Relaxed structures: CoCuGe2

Films of CoCuGe2 with (100) faces were cut to different thicknesses. Each has the bulk's composition, and bare surfaces. Indices refer to the conventional cell of the ordered crystal (Pmn21). The in-plane lattice was held at the bulk's, and all atoms relaxed.

CoCuGe2 (Pmn21), relaxed in PBEsol:
{"group": "Pmn2_1", "cell": {"a": 3.476, "b": 5.337, "c": 5.808}, "sites": [["Co", "2a", 0, 0.7513, 0.8115], ["Cu", "2a", 0, 0.2659, 0.6856], ["Ge", "2a", 0, 0.4269, 0.0898], ["Ge", "2a", 0, 0.9468, 0.413]]}

The (100) surface of CoCuGe2 (Pmn21), 3.5 Å film, relaxed in PBEsol:
8
Lattice="5.3368 0 0 0 5.8079 0 0 0 14.7382" pbc="T T F"
Ge 0 0 6.1
Ge 2.669 2.904 6.1
Co 1.334 1.452 7.369
Cu 4.003 1.452 7.369
Cu 1.334 4.356 7.369
Co 4.003 4.356 7.369
Ge 2.668 0 8.638
Ge 0 2.904 8.639

The (100) surface of CoCuGe2 (Pmn21), 5.2 Å film, relaxed in PBEsol:
12
Lattice="5.3368 0 0 0 5.8079 0 0 0 16.4763" pbc="T T F"
Ge 2.343 2.467 6.526
Cu 1.438 4.687 6.507
Ge 4.977 0.35 6.653
Co 4.034 4.032 6.843
Co 1.279 1.16 8.238
Cu 3.943 1.859 8.238
Ge 0.401 3.356 8.238
Ge 2.901 5.403 8.238
Co 4.034 4.032 9.633
Ge 4.977 0.35 9.823
Ge 2.343 2.467 9.95
Cu 1.438 4.687 9.969

The (100) surface of CoCuGe2 (Pmn21), 7.0 Å film, relaxed in PBEsol:
16
Lattice="5.3368 0 0 0 5.8079 0 0 0 18.2145" pbc="T T F"
Ge 4.94 0.375 6.506
Ge 2.291 2.476 6.477
Cu 1.439 4.715 6.592
Co 4.048 4.027 6.713
Co 1.311 1.128 8.114
Cu 3.918 1.816 8.182
Ge 0.283 3.4 8.287
Ge 3.018 5.295 8.3
Ge 5.054 0.496 9.928
Ge 2.318 2.391 9.914
Cu 1.419 4.72 10.033
Co 4.026 4.032 10.1
Co 1.289 1.123 11.501
Cu 3.898 1.811 11.622
Ge 0.397 3.279 11.708
Ge 3.046 5.38 11.738

The (100) surface of CoCuGe2 (Pmn21), 8.7 Å film, relaxed in PBEsol:
20
Lattice="5.3368 0 0 0 5.8079 0 0 0 19.9526" pbc="T T F"
Ge 4.939 0.379 6.543
Ge 2.365 2.457 6.491
Cu 1.451 4.712 6.563
Co 4.043 4.034 6.735
Co 1.3 1.133 8.113
Ge 0.32 3.381 8.225
Cu 3.925 1.832 8.276
Ge 3.003 5.331 8.28
Ge 5.099 0.514 9.976
Ge 2.253 2.339 9.976
Co 4.008 4.012 9.976
Cu 1.402 4.697 9.976
Cu 3.925 1.832 11.677
Ge 0.32 3.381 11.728
Ge 3.003 5.331 11.673
Co 1.3 1.133 11.839
Co 4.043 4.034 13.218
Ge 4.939 0.379 13.409
Cu 1.451 4.712 13.39
Ge 2.365 2.457 13.461
